Relaxed structures: CeFe2P2

In CeFe2P2, one Ce atom in 5 was replaced by Li, Y or La. All runs used one cell of 25 atoms, in which the atoms and the lattice relaxed.

CeFe2P2 (I4/mmm), relaxed in r2SCAN:
{"group": "I4/mmm", "cell": {"a": 3.785, "c": 10.247}, "sites": [["Ce", "2a", 0, 0, 0], ["Fe", "4d", 0, 0.5, 0.25], ["P", "4e", 0, 0, 0.3553]]}

CeFe2P2 (I4/mmm), relaxed in PBEsol:
{"group": "I4/mmm", "cell": {"a": 3.781, "c": 9.909}, "sites": [["Ce", "2a", 0, 0, 0], ["Fe", "4d", 0, 0.5, 0.25], ["P", "4e", 0, 0, 0.3601]]}

Li substituting for Ce in CeFe2P2 (I4/mmm), 1 in 5, relaxed in r2SCAN:
{"group": "I4/m", "cell": {"a": 8.455, "c": 10.073}, "sites": [["Ce", "8h", 0.1018, 0.3023, 0.5], ["Fe", "4d", 0, 0.5, 0.25], ["Fe", "16i", 0.0987, 0.8011, 0.2469], ["Li", "2a", 0, 0, 0], ["P", "4e", 0, 0, 0.356], ["P", "16i", 0.1024, 0.3016, 0.1427]]}

Li substituting for Ce in CeFe2P2 (I4/mmm), 1 in 5, relaxed in PBEsol:
{"group": "I4/m", "cell": {"a": 8.485, "c": 9.516}, "sites": [["Ce", "8h", 0.0998, 0.3015, 0.5], ["Fe", "4d", 0, 0.5, 0.25], ["Fe", "16i", 0.0988, 0.8009, 0.2473], ["Li", "2a", 0, 0, 0], ["P", "4e", 0, 0, 0.3648], ["P", "16i", 0.1018, 0.3001, 0.1352]]}

Y substituting for Ce in CeFe2P2 (I4/mmm), 1 in 5, relaxed in r2SCAN:
{"group": "I4/m", "cell": {"a": 8.481, "c": 10.065}, "sites": [["Ce", "8h", 0.0982, 0.2989, 0.5], ["Fe", "4d", 0, 0.5, 0.25], ["Fe", "16i", 0.0998, 0.8001, 0.2469], ["P", "4e", 0, 0, 0.3538], ["P", "16i", 0.1014, 0.3013, 0.1418], ["Y", "2a", 0, 0, 0]]}

Y substituting for Ce in CeFe2P2 (I4/mmm), 1 in 5, relaxed in PBEsol:
{"group": "I4/m", "cell": {"a": 8.514, "c": 9.518}, "sites": [["Ce", "8h", 0.0987, 0.3004, 0.5], ["Fe", "4d", 0, 0.5, 0.25], ["Fe", "16i", 0.0997, 0.8004, 0.2493], ["P", "4e", 0, 0, 0.3653], ["P", "16i", 0.1005, 0.2999, 0.1344], ["Y", "2a", 0, 0, 0]]}

La substituting for Ce in CeFe2P2 (I4/mmm), 1 in 5, relaxed in r2SCAN:
{"group": "I4/m", "cell": {"a": 8.468, "c": 10.405}, "sites": [["Ce", "8h", 0.0987, 0.3002, 0.5], ["Fe", "4d", 0, 0.5, 0.25], ["Fe", "16i", 0.1, 0.7998, 0.2509], ["La", "2a", 0, 0, 0], ["P", "4e", 0, 0, 0.3544], ["P", "16i", 0.1003, 0.3008, 0.1467]]}

La substituting for Ce in CeFe2P2 (I4/mmm), 1 in 5, relaxed in PBEsol:
{"group": "I4/m", "cell": {"a": 8.456, "c": 10.067}, "sites": [["Ce", "8h", 0.0993, 0.3004, 0.5], ["Fe", "4d", 0, 0.5, 0.25], ["Fe", "16i", 0.1, 0.7998, 0.2512], ["La", "2a", 0, 0, 0], ["P", "4e", 0, 0, 0.3597], ["P", "16i", 0.1002, 0.3007, 0.1424]]}
